Crystal record: Ca4Cr6CoO16 (I-4m2)

The starting structure is that of Sr4Al6CrO16 (I-4m2), with Cr replaced by Co, Al replaced by Cr, and Sr replaced by Ca.

Method
VASP relaxed the atoms and the lattice in PBE+U, with PBE PAW potentials (O, Ca_pv, Cr_pv, Co), a 520 eV cutoff, Gaussian smearing of 0.05 eV, U = 3.7 eV on Cr d, U = 3.32 eV on Co d and 4×4×4 k-points along the computed cell's own vectors. r2SCAN was run once at that geometry, with no U, from the same starting spins. Its potential for Cr has the 3p shell in the core. The spins are collinear and spin–orbit coupling is left out, so no moment has an orbital part. An atom's moment is the part within a sphere round it, so the atoms' moments needn't add up to the cell's. In a test, such moments on V to Ni lay typically 0.2 to 0.4 μB from measured ordered moments. In a test, a search of spin orders like the one below ended with antiparallel spins for three in four known antiferromagnets, and with parallel ones for seven in eight ferromagnets.

Computing times, on virtual CPUs of a shared Intel Xeon server
Method | k-points | Work | Runs | Total CPU time
PBE+U (VASP) | 4×4×4 | 1 cell of 27 atoms, relaxed | 18 | 17 h
r2SCAN (VASP) | 4×4×4 | 1 cell of 27 atoms, fixed geometry | 1 | 2.4 h
A total includes any relaxation, mostly from another method's geometry, and further runs for band edges, spin states, other properties or references, whose cells and meshes can differ.

A machine-learned potential finds that the relaxed structure, once disturbed, distorts and gains about 14 meV per atom or more. The PBE+U formation energy is against the pure elements, each relaxed by the same method but with no U on Cr or Co. It includes the fitted corrections of Wang et al. (2021) that the Materials Project uses: −0.687 eV for each O, −1.999 eV for each Cr and −1.638 eV for each Co. In a test on known compounds, such values lay typically 0.05 eV per atom from measured enthalpies, and over 0.18 in one case of ten. It doesn't show whether the crystal is stable against other compounds.

Structure
The crystal is tetragonal, I-4m2 (No. 119), with a = 9.141 Å, c = 9.854 Å. These and the sites are of the conventional cell, and the computed one has 27 atoms.

Element | Site | Position | Spin moment in PBE+U (μB) | Spin moment in r2SCAN (μB)
O | 8i | 0, 0.3295, 0.3357 | 0.00 | −0.01
O | 8i | 0.2832, 0, 0.2855 | −0.01 | 0.00
O | 8g | 0.3101, 0.3101, 0 | −0.09 | −0.08
O | 8i | 0, 0.1477, 0.0998 | −0.09 | −0.10
Ca | 8h | 0.2418, 0.2582, 1/4 | 0.01 | 0.01
Cr | 8i | 0.2604, 0, 0.4746 | 2.88 | 2.77
Cr | 2c | 0, 1/2, 1/4 | −1.84 | −1.68
Cr | 2d | 1/2, 0, 1/4 | −3.52 | −3.38
Co | 2a | 0, 0, 0 | −0.53 | −0.49

Results
Net spin moment of the 27-atom cell: PBE+U gives 5.00 μB, r2SCAN gives 5.00 μB
Formation energy: PBE+U gives −2.142 eV/atom
Volume: PBE+U gives 15.25 Å³ per atom

In PBE+U the state given has antiparallel spins that don't cancel, and a gap at the computed k-points. Its spins started with sizes of 4 μB on Cr and 0.6 μB on Co. The crystal was first relaxed from a start with parallel spins, and two other patterns of signs were then tried at that geometry. The lower lay 30 meV per atom of Co or Cr below the first state, so it was relaxed in its turn and is the one given. The first had parallel spins, with a net moment of 19.00 μB for this cell. An order that wasn't tried may lie lower. The same was done from high starting moments on Co, which ended 9 meV per atom higher, with up to 1.8 μB on Co. The relaxation kept the symmetry of the atoms and their starting spins. Any distortions of under 0.02 Å were then averaged out.